Relaxed structures from a DFT study of Gd on Sn's site in SnO2 (P42/mnm)

They can include metastable forms and reference structures, such as a clean host or a free molecule. Learned potentials proposed many of the starting structures, and made any amorphous part.

A periodic cell (GdO48Sn23, charge -1), relaxed in r2SCAN:
72
Lattice="9.5187 0 0 0 9.5187 0 0 0 9.6027" pbc="T T T"
O 3.849 0.93 1.603
Sn 2.411 2.409 1.602
Sn 7.127 2.391 1.617
O 0.934 3.849 1.603
O 5.682 3.84 1.604
O 3.837 5.679 1.606
O 8.586 5.667 1.603
Sn 2.391 7.127 1.615
Sn 7.111 7.109 1.602
O 5.673 8.588 1.603
O 8.536 0.977 1.757
O 0.981 8.54 1.754
O 1.468 1.467 3.195
O 6.16 1.494 3.217
O 3.313 3.309 3.212
O 8.028 3.354 3.217
Sn 0.001 4.758 3.204
Sn 4.76 4.759 3.206
O 1.491 6.164 3.217
O 6.208 6.208 3.211
O 3.357 8.025 3.217
O 8.054 8.048 3.196
Sn 0.001 9.517 3.22
Sn 4.76 9.517 3.204
O 3.812 0.904 4.799
O 8.586 0.931 4.799
Sn 2.372 2.369 4.798
Sn 7.133 2.385 4.797
O 0.908 3.812 4.799
O 5.68 3.841 4.799
O 3.84 5.677 4.798
O 8.613 5.704 4.799
Sn 2.388 7.131 4.798
Sn 7.149 7.146 4.798
O 0.935 8.586 4.799
O 5.709 8.612 4.798
O 1.468 1.467 6.402
O 6.162 1.493 6.379
O 3.312 3.309 6.385
O 8.028 3.354 6.379
Sn 0.001 4.758 6.394
Sn 4.76 4.759 6.391
O 1.492 6.163 6.38
O 6.208 6.208 6.385
O 3.357 8.025 6.38
O 8.053 8.049 6.401
Sn 0.001 9.517 6.378
Sn 4.761 9.517 6.394
O 8.537 0.978 7.841
O 0.98 8.54 7.845
O 3.849 0.93 7.994
Sn 2.411 2.409 7.995
Sn 7.127 2.392 7.981
O 0.934 3.848 7.994
O 5.682 3.839 7.992
O 3.838 5.68 7.992
O 8.586 5.666 7.994
Sn 2.391 7.127 7.981
Sn 7.111 7.109 7.994
O 5.673 8.587 7.994
Gd 9.516 0.004 9.601
O 6.227 1.448 9.6
O 1.556 1.557 9.6
O 3.345 3.341 9.6
O 8.074 3.288 9.6
Sn 0.001 4.758 9.6
Sn 4.759 4.761 9.599
O 1.448 6.226 9.6
O 6.175 6.179 9.6
O 7.968 7.958 9.6
O 3.293 8.069 9.6
Sn 4.76 9.517 9.6

A periodic cell (GdO96Sn47, charge -1), relaxed in r2SCAN:
144
Lattice="-9.5187 -9.5187 0 9.5187 -9.5187 0 0 -9.5187 9.6027" pbc="T T T"
O -1.444 -15.752 0
Sn 0.001 -14.288 0
O -3.307 -12.825 0
O 1.453 -12.824 0
O -6.232 -10.964 0
O -1.455 -10.974 0
O 3.306 -10.972 0
Sn -4.769 -9.518 0
Sn 0 -9.518 0
Sn 4.769 -9.519 0
Gd 9.516 -9.515 0
O -3.305 -8.065 0
O 1.455 -8.063 0
O 6.232 -8.073 0
O -7.965 -7.964 0
O -6.174 -6.174 0
O -1.453 -6.213 0
O 3.307 -6.211 0
Sn -4.759 -4.759 0
Sn 4.758 -4.758 0
Sn -0.001 -4.749 0
O -3.344 -3.343 0
O 1.445 -3.286 0
O -1.552 -1.555 0
Sn -2.384 -16.654 1.622
Sn 2.407 -16.63 1.608
O -3.837 -15.199 1.599
O 0.931 -15.185 1.611
O -5.682 -13.355 1.599
O -0.929 -13.352 1.595
O 3.832 -13.351 1.611
Sn -7.137 -11.9 1.622
Sn -2.382 -11.9 1.599
Sn 2.383 -11.901 1.599
Sn 7.112 -11.926 1.608
O -3.833 -10.447 1.595
O 0.928 -10.446 1.59
O 5.667 -10.449 1.611
O -5.667 -8.588 1.611
O -0.928 -8.591 1.59
O 3.834 -8.589 1.595
Sn -2.383 -7.135 1.599
Sn 2.382 -7.136 1.599
O -3.832 -5.686 1.611
O 0.929 -5.685 1.595
O -0.931 -3.853 1.611
O -0.974 -18.066 1.766
O -8.547 -10.489 1.763
O -1.467 -20.506 3.21
Sn 0 -19.037 3.242
O 1.468 -17.569 3.21
O -3.355 -17.546 3.226
O -6.214 -15.732 3.201
O -1.491 -15.683 3.226
O 3.313 -15.724 3.213
Sn -4.76 -14.277 3.205
Sn -0.007 -14.272 3.203
Sn 4.759 -14.278 3.202
O -8.029 -12.872 3.226
O -3.305 -12.823 3.201
O 1.452 -12.823 3.196
O 6.206 -12.831 3.213
O -6.165 -11.009 3.226
O -1.455 -10.974 3.192
O 3.305 -10.971 3.196
Sn -4.754 -9.525 3.204
Sn 0 -9.518 3.18
Sn 4.754 -9.512 3.203
O -3.305 -8.066 3.196
O 1.456 -8.063 3.192
O -1.452 -6.214 3.196
Sn 0.007 -4.765 3.204
O -0.92 -22.864 4.798
Sn -2.377 -21.414 4.803
Sn 2.382 -21.419 4.809
O -3.827 -19.956 4.797
O 0.928 -19.965 4.842
O -0.928 -18.109 4.842
O 3.826 -18.118 4.797
Sn -2.382 -16.655 4.809
Sn 2.377 -16.66 4.803
O -3.837 -15.199 4.805
O 0.92 -15.21 4.797
O 5.682 -15.2 4.798
O -5.682 -13.355 4.805
O 3.837 -13.356 4.798
O -0.919 -13.346 4.805
Sn -2.377 -11.896 4.8
Sn 2.382 -11.901 4.794
O -3.826 -10.438 4.806
O 0.928 -10.446 4.761
O -0.928 -8.591 4.761
O 3.827 -8.599 4.806
Sn -2.382 -7.136 4.794
Sn 2.377 -7.141 4.8
O 0.92 -5.691 4.805
Sn -0.006 -23.791 6.399
O 1.452 -22.341 6.407
O -1.456 -20.493 6.412
O 3.305 -20.49 6.407
Sn -4.754 -19.044 6.399
Sn 0 -19.037 6.423
Sn 4.754 -19.03 6.399
O -3.305 -17.584 6.407
O 1.455 -17.581 6.412
O 6.164 -17.546 6.377
O -6.206 -15.724 6.39
O -1.453 -15.733 6.407
O 3.305 -15.733 6.402
O 8.028 -15.683 6.377
Sn -4.759 -14.278 6.401
Sn 0.007 -14.283 6.399
Sn 4.759 -14.278 6.398
O 1.49 -12.872 6.377
O -3.313 -12.831 6.39
O 6.214 -12.823 6.402
O -1.467 -10.987 6.393
O 3.354 -11.009 6.377
Sn 0 -9.518 6.361
O 1.468 -8.05 6.393
O 8.546 -18.066 7.838
O 0.972 -10.489 7.84
O 0.931 -24.703 7.992
O -0.929 -22.871 8.008
O 3.832 -22.869 7.992
Sn -2.382 -21.419 8.004
Sn 2.383 -21.42 8.004
O -3.833 -19.966 8.008
O 0.928 -19.965 8.013
O 5.667 -19.967 7.992
O -5.666 -18.106 7.992
O -0.928 -18.11 8.013
O 3.833 -18.108 8.008
Sn -2.383 -16.654 8.004
Sn 2.382 -16.655 8.004
Sn 7.135 -16.654 7.981
Sn -7.111 -16.63 7.995
O -3.832 -15.205 7.992
O 0.929 -15.204 8.008
O 5.682 -15.199 8.004
O -0.931 -13.371 7.992
O 3.836 -13.355 8.004
Sn -2.407 -11.926 7.995
Sn 2.382 -11.901 7.981

A periodic cell (GdO96Sn47, charge +1), relaxed in r2SCAN:
144
Lattice="-9.5187 -9.5187 0 9.5187 -9.5187 0 0 -9.5187 9.6027" pbc="T T T"
O -1.403 -15.802 0
Sn 4.694 -14.35 0.009
Sn 0.023 -14.31 0.011
O 1.473 -12.861 0.001
O -1.433 -10.984 0.002
O 3.326 -10.996 0.003
Sn -4.718 -9.512 0.025
Sn 0.01 -9.513 0.009
Sn 4.79 -9.534 0.002
O -3.291 -8.052 0.004
O 1.47 -8.058 0.008
O -6.351 -6.368 0.019
O -1.457 -6.195 0.005
O 3.322 -6.189 0.005
Sn 0.01 -4.737 0.006
O 1.42 -3.205 0.033
O -1.532 -1.651 0.017
O -7.939 -8.875 0.729
Sn -2.42 -16.601 1.647
O 0.917 -15.315 1.602
O -3.848 -15.175 1.573
O -0.901 -13.39 1.602
O 3.791 -13.419 1.605
O -5.668 -13.341 1.612
Sn 7.071 -11.985 1.601
Sn -7.05 -11.867 1.583
Sn -2.349 -11.912 1.602
Sn 2.384 -11.909 1.599
O -3.806 -10.46 1.613
O 0.935 -10.452 1.592
O 5.691 -10.457 1.615
O -8.349 -10.059 1.55
O -0.918 -8.586 1.589
O 3.876 -8.574 1.581
Sn -2.365 -7.125 1.606
Sn 2.4 -7.127 1.585
O -3.883 -5.728 1.607
O 0.961 -5.647 1.597
O -0.955 -3.871 1.605
Sn 2.42 -16.723 1.748
O -5.544 -8.535 1.658
O -1 -18.008 1.839
O -8.112 -12.69 3.142
O -1.397 -20.517 3.156
O -3.365 -17.527 3.236
O -6.195 -15.717 3.175
Sn -4.741 -14.263 3.206
Sn 0.017 -14.305 3.217
Sn 4.757 -14.287 3.217
O -3.284 -12.821 3.205
O 1.465 -12.85 3.191
O 6.205 -12.829 3.23
O -1.435 -10.98 3.194
O 3.32 -10.989 3.189
O -6.186 -10.948 3.203
Sn -4.694 -9.523 3.232
Sn 0.002 -9.511 3.175
Sn 4.762 -9.516 3.202
O -3.257 -8.064 3.213
O 1.47 -8.064 3.16
O -1.446 -6.187 3.196
Sn 0.016 -4.733 3.188
Sn -0.059 -18.949 3.301
O 1.451 -17.567 3.343
O -1.502 -15.671 3.25
O 3.31 -15.731 3.269
O 0.943 -10.446 4.75
Sn 2.387 -7.143 4.734
O -0.884 -22.832 4.787
Sn -2.342 -21.395 4.8
Sn 2.377 -21.384 4.795
O -3.798 -19.948 4.793
O 0.914 -19.935 4.82
O 3.849 -18.125 4.818
Sn -2.411 -16.633 4.832
O -8.569 -15.176 4.781
O -3.845 -15.176 4.809
O 0.939 -15.206 4.83
O 5.675 -15.19 4.808
O -5.703 -13.331 4.78
O -0.902 -13.348 4.808
O 3.831 -13.346 4.8
Sn -2.345 -11.896 4.803
Sn 2.382 -11.905 4.793
O -3.804 -10.449 4.828
O -0.9 -8.576 4.767
O 3.837 -8.602 4.799
Sn -2.365 -7.117 4.796
O -0.968 -18.093 4.899
Sn 2.412 -16.651 4.882
O -6.186 -15.699 6.304
Sn 0.03 -9.539 6.342
Sn 0.009 -23.785 6.389
O 1.464 -22.34 6.399
O -1.426 -20.495 6.416
O 3.314 -20.497 6.412
Sn -4.748 -19.051 6.398
Sn 0.013 -19.027 6.449
Sn 4.773 -19.031 6.416
O -3.336 -17.561 6.428
O 6.165 -17.523 6.377
O -1.475 -15.709 6.423
O 3.327 -15.714 6.446
O 7.997 -15.602 6.355
Sn 0.013 -14.274 6.411
Sn -4.764 -14.246 6.388
Sn 4.758 -14.234 6.402
O -3.315 -12.835 6.386
O 1.452 -12.806 6.4
O 6.235 -12.805 6.402
O -1.455 -10.993 6.423
O 3.32 -10.969 6.382
O 1.513 -8.058 6.357
O 1.474 -17.583 6.455
O 8.587 -17.902 7.683
Sn -7.033 -16.6 7.855
Sn 7.103 -16.575 7.947
O 0.927 -10.372 7.949
O 0.925 -24.815 8.006
O -0.892 -22.893 8.018
O 3.767 -22.948 8.008
Sn -2.357 -21.415 8.005
Sn 2.384 -21.419 8.008
O 0.936 -19.967 8.025
O 5.697 -19.979 7.999
O -3.815 -19.941 8.007
O -5.721 -18.131 8.027
O -0.922 -18.105 8.026
O 3.872 -18.095 8.031
Sn -2.376 -16.644 8.015
Sn 2.398 -16.645 8.031
O -3.916 -15.255 8.003
O 0.949 -15.178 8.022
O 5.665 -15.159 8.018
O -0.934 -13.38 8.001
O 3.809 -13.306 7.999
Sn -2.426 -11.978 8.003
Sn 2.335 -11.823 7.991
Gd 9.058 -18.878 9.511
Sn -4.782 -23.74 9.59
O 6.119 -22.42 9.596
O -3.284 -22.338 9.601
O -6.15 -20.496 9.592
O 6.392 -17.694 9.588

A periodic cell (GdO48Sn23, charge +1), relaxed in HSE06:
72
Lattice="9.5187 0 0 0 9.5187 0 0 0 9.6027" pbc="T T T"
O 3.175 3.166 0.011
O 1.437 6.269 0.017
Sn 4.811 9.507 0.005
O 1.583 0.631 0.725
O 1.183 8.983 1.537
O 3.994 0.982 1.619
Sn 7.099 2.449 1.635
O 0.937 3.752 1.584
O 5.606 3.814 1.564
O 3.804 5.62 1.595
O 8.585 5.61 1.585
Sn 7.087 7.03 1.591
Sn 2.474 7.144 1.564
O 5.705 8.56 1.603
Sn 2.426 2.312 1.713
O 8.516 1.051 1.824
O 1.419 6.308 3.114
O 8.126 8.031 3.128
O 6.185 1.514 3.232
O 3.316 3.303 3.223
O 8.003 3.392 3.229
Sn 0.016 4.755 3.185
Sn 4.761 4.757 3.206
O 6.218 6.202 3.216
O 3.337 8.063 3.174
Sn 4.817 9.513 3.211
Sn 9.453 0.095 3.259
O 1.457 1.475 3.291
O 3.842 0.894 4.798
O 8.568 0.952 4.84
Sn 2.405 2.378 4.801
Sn 7.112 2.417 4.81
O 0.943 3.854 4.79
O 5.648 3.871 4.8
O 3.805 5.703 4.761
O 8.647 5.72 4.775
Sn 2.368 7.16 4.766
Sn 7.203 7.159 4.78
O 0.918 8.621 4.751
O 5.738 8.599 4.796
O 3.341 3.353 6.329
O 1.527 1.468 6.408
O 6.133 1.523 6.387
O 7.971 3.439 6.36
Sn 0.008 4.765 6.378
Sn 4.744 4.832 6.37
O 1.457 6.221 6.372
O 6.214 6.214 6.364
O 3.324 8.048 6.372
O 8.069 8.031 6.417
Sn 0.027 9.506 6.369
Sn 4.776 9.506 6.392
O 8.573 1.135 7.692
Sn 2.506 2.457 7.869
Sn 7.095 2.467 7.945
O 0.925 8.636 7.929
O 3.826 0.922 8.031
O 0.941 3.762 8.009
O 5.571 3.814 8.001
O 3.745 5.647 7.989
O 8.613 5.626 7.996
Sn 7.1 7.045 7.98
Sn 2.327 7.201 7.974
O 5.701 8.594 7.989
Gd 9.049 0.143 9.513
O 6.383 1.356 9.579
O 8.088 3.26 9.591
Sn 0.025 4.742 9.6
Sn 4.674 4.744 9.581
O 6.134 6.134 9.577
O 7.981 7.832 9.6
O 3.369 8.029 9.575

A periodic cell (GdO48Sn23, charge -1), relaxed in HSE06:
72
Lattice="9.5187 0 0 0 9.5187 0 0 0 9.6027" pbc="T T T"
O 3.854 0.93 1.601
Sn 2.412 2.41 1.6
Sn 7.132 2.386 1.623
O 5.683 3.838 1.605
O 0.933 3.854 1.602
O 3.837 5.68 1.606
O 8.587 5.662 1.602
Sn 2.387 7.132 1.623
Sn 7.109 7.107 1.599
O 5.668 8.588 1.602
O 8.537 0.977 1.769
O 0.981 8.54 1.767
Sn 4.76 -0.001 3.201
O 1.474 1.473 3.196
O 6.163 1.495 3.221
O 3.311 3.308 3.21
O 8.026 3.353 3.221
Sn 0.001 4.758 3.201
Sn 4.76 4.758 3.203
O 1.493 6.165 3.221
O 6.209 6.209 3.21
O 3.356 8.024 3.221
O 8.047 8.043 3.196
Sn 0.001 9.518 3.223
O 3.818 0.903 4.798
O 8.59 0.927 4.798
Sn 2.373 2.371 4.799
Sn 7.136 2.383 4.8
O 0.907 3.817 4.798
O 5.677 3.844 4.798
O 3.844 5.674 4.798
O 8.614 5.699 4.798
Sn 2.384 7.135 4.799
Sn 7.148 7.146 4.798
O 0.93 8.59 4.798
O 5.703 8.614 4.798
Sn 4.76 -0.001 6.396
O 1.474 1.474 6.401
O 6.163 1.494 6.376
O 3.311 3.308 6.387
O 8.027 3.353 6.377
Sn 0.001 4.758 6.395
Sn 4.76 4.758 6.394
O 1.493 6.164 6.377
O 6.209 6.21 6.387
O 3.356 8.024 6.377
O 8.047 8.043 6.401
Sn 0.001 9.518 6.374
O 8.537 0.978 7.828
O 0.98 8.54 7.831
O 3.854 0.93 7.996
Sn 2.412 2.41 7.997
Sn 7.132 2.386 7.973
O 5.683 3.838 7.992
O 0.933 3.854 7.996
O 3.837 5.68 7.991
O 8.587 5.662 7.995
Sn 2.386 7.132 7.974
Sn 7.109 7.106 7.998
O 5.667 8.587 7.995
Sn 4.76 -0.001 9.6
Gd 9.517 0.003 9.6
O 6.234 1.45 9.599
O 1.568 1.568 9.6
O 3.348 3.344 9.6
O 8.071 3.282 9.599
Sn 0.001 4.758 9.6
Sn 4.76 4.759 9.6
O 1.451 6.233 9.6
O 6.172 6.174 9.6
O 7.955 7.947 9.6
O 3.287 8.066 9.6

A periodic cell (GdO48Sn23, net moment 1 μB), relaxed in HSE06:
72
Lattice="9.5187 0 0 0 9.5187 0 0 0 9.6027" pbc="T T T"
O 1.586 1.515 0.014
O 1.451 6.235 0.017
O 8.004 7.933 0.014
O 3.285 8.067 0.017
O 3.873 0.932 1.597
Sn 2.429 2.41 1.595
Sn 7.115 2.404 1.629
O 0.942 3.844 1.605
O 5.684 3.835 1.597
O 3.882 5.636 1.61
O 8.586 5.645 1.597
Sn 2.479 7.04 1.597
Sn 7.109 7.09 1.595
O 5.675 8.577 1.605
O 8.53 0.988 1.804
O 0.977 8.542 1.757
Sn 4.767 0.002 3.199
O 1.482 1.426 3.177
O 6.169 1.498 3.227
O 3.314 3.296 3.211
O 8.022 3.349 3.227
Sn 4.783 4.736 3.216
Sn 9.517 4.752 3.199
O 1.468 6.208 3.179
O 6.222 6.205 3.211
O 8.094 8.036 3.177
O 3.311 8.051 3.179
Sn 9.443 0.075 3.296
O 3.818 0.89 4.794
Sn 2.384 2.36 4.799
Sn 7.112 2.406 4.813
O 0.919 3.812 4.787
O 5.664 3.855 4.815
O 3.829 5.689 4.774
O 8.628 5.7 4.794
Sn 2.374 7.145 4.786
Sn 7.158 7.135 4.8
O 0.916 8.604 4.781
O 5.707 8.6 4.787
O 8.566 0.952 4.856
O 1.482 1.458 6.401
O 6.14 1.508 6.377
O 3.306 3.311 6.388
O 8.012 3.378 6.377
Sn 0.011 4.752 6.393
Sn 4.73 4.789 6.391
O 1.48 6.188 6.374
O 6.207 6.213 6.388
O 3.331 8.038 6.374
O 8.061 8.036 6.401
Sn 0.023 9.496 6.387
Sn 4.767 9.507 6.393
O 8.508 1.01 7.762
O 0.954 8.565 7.898
O 3.865 0.919 7.999
Sn 2.421 2.392 7.998
Sn 7.101 2.417 7.961
O 0.939 3.837 7.998
O 5.668 3.852 7.98
O 3.821 5.697 7.999
O 8.599 5.653 7.999
Sn 7.127 7.098 7.998
Sn 2.365 7.154 7.981
O 5.682 8.58 7.998
Gd 9.361 0.158 9.543
O 6.277 1.422 9.598
O 8.098 3.241 9.598
O 3.346 3.339 9.594
Sn 0.005 4.745 9.599
Sn 4.769 4.75 9.581
O 6.179 6.173 9.594
Sn 4.774 9.514 9.599

A periodic cell (GdO48Sn23, charge +1), relaxed in DD-RSH-CAM:
72
Lattice="9.5187 0 0 0 9.5187 0 0 0 9.6027" pbc="T T T"
O 3.173 3.154 0.012
O 1.441 6.273 0.016
Sn 4.808 9.509 0.003
O 1.568 0.623 0.772
O 3.983 0.972 1.621
Sn 7.099 2.442 1.633
O 0.935 3.756 1.581
O 5.611 3.816 1.567
O 3.817 5.622 1.591
O 8.594 5.618 1.587
Sn 7.08 7.032 1.592
Sn 2.481 7.136 1.566
O 5.695 8.56 1.602
O 1.187 8.992 1.574
Sn 2.427 2.313 1.72
O 8.507 1.035 1.814
O 1.435 6.297 3.117
O 8.114 8.036 3.131
O 6.188 1.513 3.233
O 3.317 3.302 3.226
O 8.009 3.382 3.223
Sn 0.016 4.754 3.185
Sn 4.762 4.755 3.206
O 6.221 6.201 3.211
O 3.339 8.057 3.174
Sn 4.816 9.516 3.212
Sn 9.452 0.1 3.262
O 1.453 1.488 3.298
O 3.843 0.897 4.798
O 8.571 0.957 4.84
Sn 2.403 2.382 4.805
Sn 7.11 2.421 4.807
O 0.94 3.859 4.79
O 5.655 3.879 4.799
O 3.816 5.707 4.759
O 8.639 5.716 4.773
Sn 2.37 7.162 4.766
Sn 7.199 7.164 4.777
O 0.914 8.625 4.75
O 5.728 8.599 4.794
O 3.348 3.36 6.321
O 1.522 1.483 6.409
O 6.14 1.522 6.381
O 7.986 3.42 6.363
Sn 0.007 4.77 6.376
Sn 4.749 4.833 6.366
O 1.465 6.218 6.368
O 6.218 6.215 6.366
O 3.322 8.047 6.37
O 8.06 8.03 6.413
Sn 0.022 9.508 6.364
Sn 4.773 9.509 6.389
O 8.559 1.104 7.705
Sn 2.513 2.472 7.858
Sn 7.097 2.457 7.944
O 0.928 8.623 7.905
O 3.829 0.929 8.025
O 0.948 3.78 8.009
O 5.579 3.817 7.996
O 3.757 5.641 7.991
O 8.612 5.629 7.993
Sn 7.093 7.05 7.979
Sn 2.335 7.191 7.97
O 5.685 8.593 7.986
Gd 9.077 0.115 9.513
O 6.361 1.375 9.579
O 8.085 3.262 9.588
Sn 0.022 4.745 9.599
Sn 4.69 4.738 9.58
O 6.138 6.129 9.576
O 7.957 7.839 9.599
O 3.351 8.041 9.577

A periodic cell (GdO48Sn23, charge -1), relaxed in DD-RSH-CAM:
72
Lattice="9.5187 0 0 0 9.5187 0 0 0 9.6027" pbc="T T T"
O 3.858 0.929 1.602
Sn 2.417 2.415 1.602
Sn 7.13 2.389 1.622
O 5.68 3.841 1.608
O 0.931 3.857 1.603
O 3.84 5.677 1.608
O 8.589 5.659 1.602
Sn 2.389 7.129 1.622
Sn 7.104 7.102 1.603
O 5.663 8.589 1.603
O 8.537 0.979 1.777
O 0.982 8.539 1.776
O 1.478 1.477 3.196
O 6.169 1.493 3.22
O 3.31 3.307 3.21
O 8.027 3.347 3.22
Sn 0.001 4.758 3.204
Sn 4.76 4.759 3.206
O 1.493 6.17 3.22
O 6.21 6.21 3.21
O 3.349 8.024 3.22
O 8.043 8.039 3.196
Sn 0.001 9.518 3.226
Sn 4.76 9.518 3.204
O 3.822 0.905 4.799
O 8.593 0.925 4.798
Sn 2.374 2.372 4.798
Sn 7.134 2.384 4.798
O 0.908 3.822 4.799
O 5.675 3.846 4.799
O 3.846 5.672 4.798
O 8.613 5.695 4.798
Sn 2.386 7.133 4.798
Sn 7.146 7.145 4.799
O 0.928 8.592 4.798
O 5.698 8.612 4.799
O 1.478 1.477 6.401
O 6.17 1.493 6.377
O 3.31 3.307 6.387
O 8.027 3.347 6.377
Sn 0.001 4.758 6.393
Sn 4.76 4.759 6.391
O 1.493 6.17 6.377
O 6.21 6.21 6.387
O 3.349 8.024 6.377
O 8.043 8.039 6.401
Sn 0.001 9.518 6.371
Sn 4.76 9.517 6.393
O 8.537 0.979 7.819
O 0.981 8.539 7.821
O 3.858 0.929 7.994
Sn 2.417 2.415 7.995
Sn 7.13 2.389 7.975
O 5.68 3.84 7.989
O 0.931 3.857 7.994
O 3.84 5.677 7.989
O 8.589 5.659 7.994
Sn 2.389 7.129 7.976
Sn 7.104 7.102 7.995
O 5.663 8.589 7.995
Gd 9.518 0.001 9.6
O 6.238 1.448 9.6
O 1.577 1.577 9.6
O 3.349 3.345 9.6
O 8.072 3.278 9.6
Sn 0.001 4.758 9.6
Sn 4.76 4.759 9.6
O 1.449 6.237 9.6
O 6.171 6.172 9.6
O 7.944 7.939 9.6
O 3.282 8.069 9.6
Sn 4.76 9.518 9.6

A periodic cell (GdO48Sn23, net moment 1 μB), relaxed in DD-RSH-CAM:
72
Lattice="9.5187 0 0 0 9.5187 0 0 0 9.6027" pbc="T T T"
O 1.592 1.533 0.012
O 1.46 6.233 0.018
O 7.986 7.926 0.012
O 3.287 8.058 0.018
O 3.871 0.928 1.598
Sn 2.429 2.412 1.596
Sn 7.115 2.404 1.632
O 0.94 3.849 1.605
O 5.685 3.835 1.601
O 3.892 5.626 1.61
O 8.59 5.647 1.598
Sn 2.493 7.026 1.599
Sn 7.107 7.09 1.596
O 5.671 8.579 1.605
O 8.527 0.991 1.813
O 0.983 8.536 1.771
Sn 4.765 0.001 3.2
O 1.479 1.433 3.181
O 6.172 1.498 3.229
O 3.313 3.294 3.21
O 8.021 3.346 3.229
Sn 4.786 4.733 3.219
Sn 9.517 4.753 3.2
O 1.477 6.205 3.179
O 6.224 6.207 3.21
O 3.314 8.041 3.179
O 8.086 8.039 3.181
Sn 9.435 0.083 3.301
O 3.821 0.892 4.793
Sn 2.383 2.362 4.799
Sn 7.11 2.408 4.814
O 0.917 3.818 4.789
O 5.662 3.857 4.815
O 3.833 5.685 4.775
O 8.626 5.697 4.793
Sn 2.374 7.144 4.785
Sn 7.156 7.136 4.8
O 0.91 8.61 4.777
O 5.701 8.602 4.789
O 8.566 0.953 4.859
O 1.485 1.464 6.4
O 6.144 1.508 6.377
O 3.306 3.31 6.387
O 8.011 3.374 6.377
Sn 0.009 4.755 6.393
Sn 4.731 4.787 6.391
O 1.482 6.191 6.372
O 6.208 6.214 6.387
O 3.328 8.036 6.372
O 8.056 8.033 6.4
Sn 0.022 9.497 6.383
Sn 4.764 9.509 6.393
O 8.507 1.011 7.753
O 0.958 8.561 7.879
O 3.867 0.919 8
Sn 2.424 2.398 7.998
Sn 7.101 2.418 7.959
O 0.937 3.844 7.997
O 5.668 3.852 7.978
O 3.826 5.692 7.998
O 8.6 5.652 8
Sn 7.121 7.095 7.998
Sn 2.368 7.151 7.979
O 5.676 8.583 7.997
Gd 9.363 0.156 9.54
O 6.276 1.427 9.598
O 8.092 3.242 9.598
O 3.35 3.34 9.596
Sn 0.004 4.747 9.6
Sn 4.775 4.744 9.58
O 6.179 6.169 9.596
Sn 4.772 9.514 9.6

A periodic cell (GdO48Sn23, charge +1), relaxed in r2SCAN:
72
Lattice="9.5187 0 0 0 9.5187 0 0 0 9.6027" pbc="T T T"
O 3.183 3.175 0.013
Sn 0.02 4.746 0
O 1.424 6.273 0.018
O 8.004 7.854 0.002
Sn 4.819 9.503 0.009
O 1.592 0.629 0.707
O 1.198 8.991 1.525
O 3.999 0.994 1.616
Sn 7.098 2.44 1.631
O 0.937 3.745 1.577
O 5.606 3.811 1.562
O 3.794 5.626 1.599
O 8.583 5.612 1.591
Sn 7.093 7.033 1.588
Sn 2.463 7.155 1.564
O 5.709 8.556 1.609
Sn 2.43 2.317 1.713
O 8.521 1.032 1.792
O 1.404 6.313 3.114
O 8.135 8.028 3.123
Sn 9.459 0.087 3.248
O 6.182 1.508 3.232
O 3.318 3.313 3.227
O 8.012 3.386 3.224
Sn 0.023 4.749 3.189
Sn 4.763 4.758 3.207
O 6.215 6.201 3.217
O 3.338 8.069 3.176
Sn 4.815 9.513 3.214
O 1.447 1.476 3.289
O 0.924 8.61 4.746
O 3.831 0.89 4.8
O 8.562 0.954 4.835
Sn 2.411 2.379 4.807
Sn 7.112 2.418 4.81
O 0.954 3.849 4.794
O 5.654 3.867 4.804
O 3.799 5.705 4.761
O 8.647 5.722 4.776
Sn 2.367 7.159 4.769
Sn 7.201 7.158 4.778
O 5.74 8.594 4.797
O 3.34 3.352 6.337
O 1.51 1.452 6.404
O 6.124 1.522 6.386
O 7.971 3.447 6.364
Sn 0.009 4.767 6.381
Sn 4.739 4.831 6.374
O 1.455 6.219 6.378
O 6.213 6.215 6.365
O 3.327 8.047 6.375
O 8.077 8.037 6.416
Sn 0.025 9.503 6.362
Sn 4.776 9.502 6.393
O 8.567 1.134 7.69
Sn 2.493 2.438 7.875
Sn 7.087 2.467 7.945
O 3.821 0.912 8.037
O 0.938 3.76 8.016
O 5.56 3.807 8.003
O 3.729 5.645 7.995
O 8.611 5.639 7.997
Sn 7.106 7.058 7.984
Sn 2.332 7.197 7.98
O 0.926 8.646 7.953
O 5.707 8.59 7.988
Gd 9.071 0.149 9.491
O 6.373 1.361 9.576
O 8.09 3.26 9.589
Sn 4.668 4.74 9.585
O 6.139 6.134 9.576
O 3.374 8.035 9.573
